Relaxed structures: Fe2ZnSi

Superlattices of Fe2ZnSi and Co2ZnSi were built with (110) interfaces. Each has n planes of Fe and then n of Co, and n was varied. Indices refer to the conventional cell of the ordered crystal (P4/mmm). Each stands free: its atoms and lattice relaxed, so the two kinds of layer share one in-plane lattice. The two pure crystals are given unstrained, in the same structure.

Co2ZnSi (P4/mmm), relaxed in PBEsol (VASP):
{"group": "P4/mmm", "cell": {"a": 2.695, "c": 5.95}, "sites": [["Co", "2g", 0, 0, 0.2766], ["Si", "1d", 0.5, 0.5, 0.5], ["Zn", "1c", 0.5, 0.5, 0]]}
